Computed properties of RuCoNiGe6 (P3m1)

RuCoNiGe6 was derived from RuCoNiSi6 (P3m1; itself made from NiSi2 by substitution) by replacing Si by Ge.

PBEsol: plane-wave DFT (VASP), gave the structure
MACE-MPA-0: machine-learned potential, relaxed for itself

Computing times, on virtual CPUs of a shared server
Method | k-points | One run
PBEsol (VASP) | 9×9×3 | not given
r2SCAN (GPAW) | 9×9×3 | 6.9 min on 4 CPUs
MACE-MPA-0 | n/a | under 1 s on 1 CPU
One run is the wall time to compute the 9-atom cell from scratch, at fixed geometry with those k-points, plus any analysis of its bands, orbitals and charges, which differs between methods.

The density of states is a broadened average over interpolated bands, and can be 20% or more from the value at the Fermi level itself. The properties listed below are for a state with no moment on Co or Ni.

Trigonal, P3m1 (No. 156), with a = 4.015 Å, c = 9.963 Å
Ge 1c (2/3, 1/3, 0.924), 1a (0, 0, 0.759), 1b (1/3, 2/3, 0.565), 1c (2/3, 1/3, 0.410), 1a (0, 0, 0.254), 1b (1/3, 2/3, 0.086)
Co 1b (1/3, 2/3, 0.325)
Ni 1a (0, 0, 0.007)
Ru 1c (2/3, 1/3, 0.670)

Property | Method and value
Formation energy (eV/atom) | PBEsol gives −0.176, MACE-MPA-0 gives −0.134
Volume per atom (Å³) | PBEsol gives 15.45, MACE-MPA-0 gives 16.07
Bulk modulus (GPa) | MACE-MPA-0 gives 121
Density of states at E_F (states/eV per atom) | PBEsol gives 0.44

It has no band gap in PBEsol.

At 0 K, MACE-MPA-0 finds a vibration that is very soft or unstable.